Relaxed structures: Ca2Mg9La

In Ca2Mg9La, one Mg atom in 27 (site 3 of 3) was replaced by Cu or Zn. All runs used one cell of 36 atoms, in which the atoms and the lattice relaxed.

Ca2Mg9La (C2/m), relaxed in r2SCAN:
{"group": "C2/m", "cell": {"a": 10.66, "b": 6.157, "c": 10.582, "beta": 109.73}, "sites": [["Ca", "4i", 0.1426, 0, 0.4276], ["La", "2a", 0, 0, 0], ["Mg", "2d", 0, 0.5, 0.5], ["Mg", "4i", 0.0844, 0.5, 0.2493], ["Mg", "4i", 0.1662, 0.5, 0.9992], ["Mg", "8j", 0.1679, 0.2483, 0.7509]]}

Ca2Mg9La (C2/m), relaxed in PBEsol:
{"group": "C2/m", "cell": {"a": 10.551, "b": 6.098, "c": 10.537, "beta": 109.62}, "sites": [["Ca", "4i", 0.1429, 0, 0.4284], ["La", "2a", 0, 0, 0], ["Mg", "2d", 0, 0.5, 0.5], ["Mg", "4i", 0.0849, 0.5, 0.25], ["Mg", "4i", 0.166, 0.5, 0.9989], ["Mg", "8j", 0.1677, 0.248, 0.7504]]}

Ca2Mg9La (C2/m), relaxed in HSE06:
{"group": "C2/m", "cell": {"a": 10.689, "b": 6.172, "c": 10.6, "beta": 109.76}, "sites": [["Ca", "4i", 0.1422, 0, 0.4265], ["La", "2a", 0, 0, 0], ["Mg", "2d", 0, 0.5, 0.5], ["Mg", "4i", 0.0844, 0.5, 0.2492], ["Mg", "4i", 0.1663, 0.5, 0.9994], ["Mg", "8j", 0.168, 0.2483, 0.751]]}

Cu substituting for Mg (site 3 of 3) in Ca2Mg9La (C2/m), 1 in 27, relaxed in r2SCAN:
36
Lattice="-3.037 1.7534 9.9006 9.0988 -5.2532 -0.0045 9.1714 5.379 -0.0023" pbc="T T T"
La 9.094 -5.25 -0.002
La 12.16 0.038 -0.001
La 6.119 0.082 0.002
Mg 7.567 -2.611 2.44
Mg 3.052 0.016 2.441
Mg 15.216 0.131 2.438
Mg 10.683 2.728 2.439
Mg 4.553 -2.628 2.534
Mg 10.646 -2.611 2.468
Mg 9.139 0.076 2.453
Mg 4.576 2.68 2.455
Mg 7.657 2.718 2.47
Ca 6.088 0.047 4.246
Ca 12.174 0.083 4.244
Ca 0.008 -0.005 4.264
Mg 2.915 -1.683 5.035
Mg 9.115 -1.722 4.951
Mg 6.121 3.6 4.953
Ca 6.048 -3.492 5.699
Ca 3.047 1.772 5.686
Ca 9.16 1.854 5.684
Cu 1.523 -0.879 7.44
Mg 7.558 -0.874 7.415
Mg 10.66 -0.808 7.428
Mg 0.153 1.648 7.417
Mg 6.102 1.805 7.431
Mg 7.821 4.423 7.414
Mg 4.609 4.524 7.417
Mg 4.436 -0.788 7.456
Mg 12.072 1.932 7.454
Mg 2.891 -1.669 9.827
Mg 0.132 -0.076 9.832
Mg 6.079 0.025 9.891
Mg 12.189 0.102 9.889
Mg 0.01 3.514 9.869
Mg 6.133 3.613 9.867

Cu substituting for Mg (site 3 of 3) in Ca2Mg9La (C2/m), 1 in 27, relaxed in PBEsol:
36
Lattice="-3.0077 1.7365 9.8626 8.999 -5.1956 -0.0094 9.0815 5.3384 -0.0047" pbc="T T T"
La 8.983 -5.186 -0.002
La 12.034 0.043 -0.004
La 6.062 0.091 0
Mg 7.483 -2.579 2.429
Mg 3.019 0.022 2.436
Mg 9.044 0.086 2.441
Mg 15.057 0.147 2.424
Mg 4.53 2.659 2.446
Mg 10.572 2.713 2.432
Mg 4.503 -2.6 2.537
Mg 10.535 -2.576 2.459
Mg 7.581 2.699 2.464
Ca 6.023 0.053 4.234
Ca 12.047 0.096 4.229
Ca 0.006 -0.004 4.253
Mg 9.016 -1.699 4.927
Mg 6.061 3.576 4.932
Mg 2.874 -1.659 5.015
Ca 3.02 1.766 5.65
Ca 9.062 1.84 5.645
Ca 5.978 -3.451 5.67
Cu 1.505 -0.869 7.4
Mg 7.465 -0.868 7.374
Mg 4.374 -0.761 7.424
Mg 10.547 -0.788 7.39
Mg 0.174 1.622 7.379
Mg 6.039 1.794 7.395
Mg 11.928 1.932 7.419
Mg 7.764 4.376 7.375
Mg 4.567 4.504 7.379
Mg 2.846 -1.643 9.785
Mg 0.122 -0.07 9.801
Mg 12.061 0.113 9.847
Mg 0.006 3.476 9.825
Mg 6.074 3.596 9.821
Mg 6.015 0.032 9.852

Cu substituting for Mg (site 3 of 3) in Ca2Mg9La (C2/m), 1 in 27, relaxed in HSE06:
36
Lattice="-3.0484 1.76 9.929 9.1328 -5.2728 -0.0047 9.2 5.3893 -0.0023" pbc="T T T"
La 9.119 -5.265 0
La 12.202 0.028 0.004
La 6.144 0.081 0.006
Mg 7.594 -2.621 2.446
Mg 15.267 0.123 2.444
Mg 10.716 2.73 2.448
Mg 4.571 -2.639 2.535
Mg 10.684 -2.622 2.471
Mg 3.061 0.016 2.451
Mg 9.17 0.072 2.459
Mg 4.59 2.685 2.461
Mg 7.68 2.72 2.473
Ca 6.109 0.043 4.246
Ca 12.218 0.077 4.244
Ca 0.005 -0.003 4.256
Mg 2.936 -1.695 5.04
Mg 9.147 -1.732 4.965
Mg 6.141 3.606 4.967
Ca 6.073 -3.506 5.725
Ca 3.059 1.78 5.712
Ca 9.188 1.85 5.709
Mg 7.586 -0.878 7.438
Mg 0.142 1.661 7.437
Mg 7.832 4.436 7.435
Mg 4.62 4.531 7.44
Cu 1.528 -0.882 7.465
Mg 4.465 -0.796 7.478
Mg 10.697 -0.817 7.451
Mg 6.124 1.807 7.454
Mg 12.122 1.921 7.475
Mg 2.906 -1.678 9.862
Mg 0.121 -0.07 9.867
Mg 6.099 0.025 9.918
Mg 12.228 0.095 9.915
Mg 0.009 3.519 9.9
Mg 6.157 3.622 9.898

Zn substituting for Mg (site 3 of 3) in Ca2Mg9La (C2/m), 1 in 27, relaxed in r2SCAN:
36
Lattice="-3.0544 1.7635 9.915 9.1351 -5.2741 -0.011 9.188 5.3657 -0.0055" pbc="T T T"
Mg 9.153 -1.74 -0.009
Mg 6.136 3.583 -0.003
Mg 7.598 -2.627 2.443
Mg 15.262 0.099 2.437
Mg 10.702 2.709 2.448
Mg 4.575 -2.642 2.506
Mg 10.683 -2.627 2.468
Mg 3.058 0.017 2.453
Mg 9.161 0.059 2.457
Mg 4.582 2.676 2.462
Mg 7.67 2.702 2.473
Ca 6.108 0.039 4.246
Ca 12.208 0.057 4.24
Ca 0.006 -0.004 4.27
Mg 2.975 -1.718 5.004
Mg 9.143 -1.733 4.951
Mg 6.126 3.588 4.956
Ca 6.071 -3.505 5.688
Ca 3.044 1.762 5.697
Ca 9.184 1.848 5.691
Zn 1.501 -0.867 7.411
Mg 7.594 -0.862 7.422
Mg 10.688 -0.823 7.432
Mg 0.085 1.698 7.436
Mg 6.11 1.795 7.438
Mg 12.151 1.878 7.447
Mg 7.76 4.443 7.43
Mg 4.596 4.495 7.428
Mg 4.502 -0.822 7.452
Mg 2.937 -1.696 9.85
La 6.076 -3.508 9.902
Mg 0.083 -0.048 9.87
La 3.072 1.817 9.906
La 9.15 1.797 9.901
Mg 0 3.535 9.895
Mg 6.127 3.598 9.889

Zn substituting for Mg (site 3 of 3) in Ca2Mg9La (C2/m), 1 in 27, relaxed in PBEsol:
36
Lattice="-3.0238 1.7458 9.8807 9.0389 -5.2186 -0.0128 9.0967 5.3187 -0.0064" pbc="T T T"
Mg 9.059 -1.72 -0.007
Mg 6.077 3.552 -0.001
Mg 7.518 -2.599 2.437
Mg 3.026 0.021 2.449
Mg 15.106 0.107 2.43
Mg 10.592 2.687 2.443
Mg 4.529 -2.615 2.507
Mg 10.575 -2.596 2.464
Mg 9.068 0.065 2.45
Mg 4.535 2.652 2.457
Mg 7.594 2.678 2.47
Ca 6.044 0.042 4.237
Ca 12.083 0.063 4.231
Ca 0.006 -0.004 4.261
Mg 9.048 -1.712 4.932
Mg 6.064 3.558 4.938
Mg 2.94 -1.698 4.985
Ca 6.005 -3.467 5.662
Ca 3.014 1.75 5.667
Ca 9.088 1.833 5.661
Zn 1.486 -0.858 7.377
Mg 7.506 -0.858 7.388
Mg 4.447 -0.803 7.422
Mg 10.579 -0.808 7.4
Mg 0.096 1.676 7.404
Mg 6.047 1.78 7.407
Mg 12.015 1.868 7.416
Mg 7.694 4.397 7.397
Mg 4.554 4.466 7.395
Mg 2.901 -1.675 9.814
Mg 0.08 -0.046 9.84
Mg 6.067 3.572 9.85
La 6.008 -3.468 9.867
La 3.042 1.804 9.871
La 9.055 1.782 9.865
Mg -0.002 3.497 9.856

Zn substituting for Mg (site 3 of 3) in Ca2Mg9La (C2/m), 1 in 27, relaxed in HSE06:
36
Lattice="-3.067 1.7707 9.9377 9.1692 -5.2938 -0.0123 9.2173 5.3772 -0.0062" pbc="T T T"
La 9.166 -5.292 -0.011
Mg 9.186 -1.748 -0.01
Mg 6.155 3.59 -0.004
Mg 7.626 -2.638 2.447
Mg 15.315 0.092 2.441
Mg 4.594 -2.652 2.505
Mg 10.722 -2.638 2.471
Mg 3.068 0.018 2.459
Mg 9.192 0.056 2.461
Mg 4.595 2.683 2.467
Mg 7.694 2.705 2.477
Mg 10.736 2.711 2.453
Ca 6.129 0.036 4.242
Ca 12.251 0.051 4.236
Ca 0.005 -0.003 4.264
Mg 2.993 -1.728 5.008
Mg 9.175 -1.741 4.961
Mg 6.144 3.596 4.967
Ca 6.094 -3.518 5.71
Ca 3.054 1.768 5.72
Ca 9.213 1.849 5.714
Zn 1.503 -0.868 7.431
Mg 7.622 -0.863 7.439
Mg 10.726 -0.829 7.449
Mg 4.606 4.502 7.446
Mg 7.772 4.457 7.448
Mg 4.528 -0.83 7.468
Mg 0.074 1.712 7.454
Mg 6.129 1.797 7.455
Mg 12.201 1.871 7.462
Mg 2.958 -1.708 9.878
Mg 0.074 -0.043 9.896
La 3.077 1.818 9.926
La 9.181 1.803 9.92
Mg -0.002 3.549 9.92
Mg 6.143 3.604 9.914
